Relaxed structures: RuCo3Si4

One point defect at a time was put into RuCo3Si4: Co vacancy; Ru vacancy; Co-on-Ru antisite. The perfect cell has 32 atoms. Its lattice was held, and the atoms relaxed.

A neutral Co vacancy in RuCo3Si4 (R3), 32-atom cell, spin-polarized, relaxed in PBEsol:
31
Lattice="6.3186 3.648 -2.5985 -6.3186 3.648 -2.5985 0 7.2961 2.5985" pbc="T T T"
Si -0.951 6.062 -4.314
Si 1.553 7.075 -4.314
Si -3.157 5.452 -2.618
Si 3.052 5.459 -2.581
Si 0.006 10.951 -2.636
Ru 0.012 7.29 -2.355
Si -4.114 7.892 -1.805
Si 1.572 3.533 -1.709
Si -0.551 5.073 -1.728
Si 5.704 5.104 -1.73
Si 2.195 7.895 -1.731
Si -1.622 8.907 -1.744
Si -3.735 10.58 -1.713
Si 2.571 10.555 -1.746
Co -2.506 4.068 -0.928
Co 3.781 4.083 -0.946
Co -4.715 5.591 -0.936
Co -2.295 6.729 -0.938
Co 3.996 6.735 -0.927
Co 0.658 9.566 -0.932
Co -1.525 11.076 -0.936
Co 0.902 12.212 -0.925
Si 0.002 7.287 -0.011
Ru 0.017 3.647 0.186
Ru -3.147 9.105 0.219
Ru 3.161 9.129 0.217
Si -1.59 5.254 0.862
Si -0.955 9.691 0.861
Co 0.702 5.901 1.657
Co -1.526 7.409 1.675
Co 0.88 8.56 1.675

A neutral Ru vacancy in RuCo3Si4 (R3), 32-atom cell, spin-polarized, relaxed in PBEsol:
{"group": "R3", "cell": {"a": 12.637, "c": 7.795}, "sites": [["Co", "9b", 0.0488, 0.1996, 0.4555], ["Co", "9b", 0.0504, 0.7055, 0.4506], ["Co", "9b", 0.1256, 0.0111, 0.1224], ["Co", "9b", 0.1613, 0.456, 0.4496], ["Ru", "9b", 0.1648, 0.3334, 0.9721], ["Si", "3a", 0, 0, 0.3567], ["Si", "9b", 0.0005, 0.5005, 0.3344], ["Si", "9b", 0.0177, 0.3878, 0.8914], ["Si", "9b", 0.0205, 0.8887, 0.8867], ["Si", "9b", 0.034, 0.8123, 0.22], ["Si", "9b", 0.1884, 0.1409, 0.552]]}

A neutral Co-on-Ru antisite in RuCo3Si4 (R3), 32-atom cell, spin-polarized, relaxed in PBEsol:
{"group": "R3", "cell": {"a": 12.637, "c": 7.795}, "sites": [["Co", "3a", 0, 0, 0.6444], ["Co", "9b", 0.0498, 0.2022, 0.4534], ["Co", "9b", 0.0512, 0.7058, 0.4516], ["Co", "9b", 0.1259, 0.011, 0.1204], ["Co", "9b", 0.1567, 0.4518, 0.4512], ["Ru", "9b", 0.1659, 0.3334, 0.9726], ["Si", "3a", 0, 0, 0.3458], ["Si", "9b", 0.0183, 0.3872, 0.8905], ["Si", "9b", 0.0198, 0.8887, 0.8852], ["Si", "9b", 0.0343, 0.8133, 0.2217], ["Si", "9b", 0.1668, 0.3342, 0.6684], ["Si", "9b", 0.1886, 0.7168, 0.2217]]}
